Relaxed structures: GaAl3As3Bi

In GaAl3As3Bi, one Ga atom in 4 was replaced by Zn or Sn. All runs used one cell of 32 atoms, in which the atoms and the lattice relaxed.

Zn substituting for Ga in GaAl3As3Bi (R3m), 1 in 4, relaxed in r2SCAN (VASP):
{"group": "R3m", "cell": {"a": 8.196, "c": 40.962}, "sites": [["Al", "3a", 0, 0, 0.2573], ["Al", "3a", 0, 0, 0.4923], ["Al", "3a", 0, 0, 0.7469], ["Al", "9b", 0.0006, 0.5003, 0.4922], ["Al", "9b", 0.1676, 0.3351, 0.0798], ["Al", "9b", 0.1681, 0.3363, 0.5906], ["As", "3a", 0, 0, 0.4333], ["As", "3a", 0, 0, 0.6871], ["As", "3a", 0, 0, 0.9414], ["As", "9b", 0.0035, 0.5017, 0.6872], ["As", "9b", 0.1669, 0.3337, 0.2751], ["As", "9b", 0.1669, 0.3338, 0.7661], ["Bi", "3a", 0, 0, 0.1894], ["Bi", "9b", 0.0006, 0.5003, 0.1895], ["Ga", "9b", 0.0059, 0.503, 0.003], ["Zn", "3a", 0, 0, 0.0019]]}

Zn substituting for Ga in GaAl3As3Bi (R3m), 1 in 4, relaxed in PBEsol (VASP):
{"group": "R3m", "cell": {"a": 8.189, "c": 40.938}, "sites": [["Al", "3a", 0, 0, 0.2532], ["Al", "3a", 0, 0, 0.5077], ["Al", "3a", 0, 0, 0.7428], ["Al", "9b", 0.0018, 0.5009, 0.2536], ["Al", "9b", 0.0029, 0.5014, 0.7428], ["Al", "9b", 0.167, 0.3339, 0.8411], ["As", "3a", 0, 0, 0.0582], ["As", "3a", 0, 0, 0.3132], ["As", "3a", 0, 0, 0.5669], ["As", "9b", 0.0005, 0.5002, 0.058], ["As", "9b", 0.0006, 0.5003, 0.5673], ["As", "9b", 0.169, 0.3379, 0.6464], ["Bi", "3a", 0, 0, 0.8105], ["Bi", "9b", 0.167, 0.334, 0.1437], ["Ga", "9b", 0.1697, 0.3394, 0.3303], ["Zn", "3a", 0, 0, 0.9981]]}

Sn substituting for Ga in GaAl3As3Bi (R3m), 1 in 4, relaxed in r2SCAN (VASP):
{"group": "R3m", "cell": {"a": 8.335, "c": 40.639}, "sites": [["Al", "3a", 0, 0, 0.2556], ["Al", "3a", 0, 0, 0.4952], ["Al", "3a", 0, 0, 0.748], ["Al", "9b", 0.0032, 0.5016, 0.2549], ["Al", "9b", 0.167, 0.3339, 0.8275], ["Al", "9b", 0.168, 0.336, 0.0825], ["As", "3a", 0, 0, 0.4349], ["As", "3a", 0, 0, 0.6871], ["As", "3a", 0, 0, 0.938], ["As", "9b", 0.0001, 0.5001, 0.4334], ["As", "9b", 0.0001, 0.5001, 0.9404], ["As", "9b", 0.1779, 0.3557, 0.022], ["Bi", "3a", 0, 0, 0.1882], ["Bi", "9b", 0.1672, 0.3344, 0.5213], ["Ga", "9b", 0.1679, 0.3358, 0.3345], ["Sn", "3a", 0, 0, 0.0035]]}

Sn substituting for Ga in GaAl3As3Bi (R3m), 1 in 4, relaxed in PBEsol (VASP):
{"group": "R3m", "cell": {"a": 8.327, "c": 40.582}, "sites": [["Al", "3a", 0, 0, 0.2557], ["Al", "3a", 0, 0, 0.4952], ["Al", "3a", 0, 0, 0.7481], ["Al", "9b", 0.0034, 0.5017, 0.255], ["Al", "9b", 0.1672, 0.3344, 0.8274], ["Al", "9b", 0.1678, 0.3357, 0.0826], ["As", "3a", 0, 0, 0.4347], ["As", "3a", 0, 0, 0.6871], ["As", "3a", 0, 0, 0.9382], ["As", "9b", 0.0002, 0.5001, 0.9404], ["As", "9b", 0.0002, 0.5001, 0.4332], ["As", "9b", 0.1777, 0.3555, 0.0218], ["Bi", "3a", 0, 0, 0.1884], ["Bi", "9b", 0.1674, 0.3349, 0.5214], ["Ga", "9b", 0.1685, 0.337, 0.3345], ["Sn", "3a", 0, 0, 0.0035]]}
